Relaxed structures: NbW2Mo3Co7

In NbW2Mo3Co7, every Nb atom was replaced by Ti or Ta. Each began in the structure of NbW2Mo3Co7, and the atoms and the lattice relaxed within its symmetry.

TiW2Mo3Co7 (R3m), spin-polarized, relaxed in PBEsol (VASP):
{"group": "R3m", "cell": {"a": 4.683, "c": 25.222}, "sites": [["Co", "3a", 0, 0, 0.0007], ["Co", "9b", 0.0003, 0.5001, 0.4097], ["Co", "9b", 0.1667, 0.3334, 0.9237], ["Mo", "3a", 0, 0, 0.1661], ["Mo", "3a", 0, 0, 0.6533], ["Mo", "3a", 0, 0, 0.8342], ["Ti", "3a", 0, 0, 0.45], ["W", "3a", 0, 0, 0.3453], ["W", "3a", 0, 0, 0.5502]]}

TaW2Mo3Co7 (R3m), spin-polarized, relaxed in PBEsol (VASP):
{"group": "R3m", "cell": {"a": 4.704, "c": 25.387}, "sites": [["Co", "3a", 0, 0, 0.9997], ["Co", "9b", 0.0004, 0.5002, 0.5908], ["Co", "9b", 0.1668, 0.3336, 0.743], ["Mo", "3a", 0, 0, 0.1657], ["Mo", "3a", 0, 0, 0.3457], ["Mo", "3a", 0, 0, 0.8331], ["Ta", "3a", 0, 0, 0.5501], ["W", "3a", 0, 0, 0.4483], ["W", "3a", 0, 0, 0.6559]]}
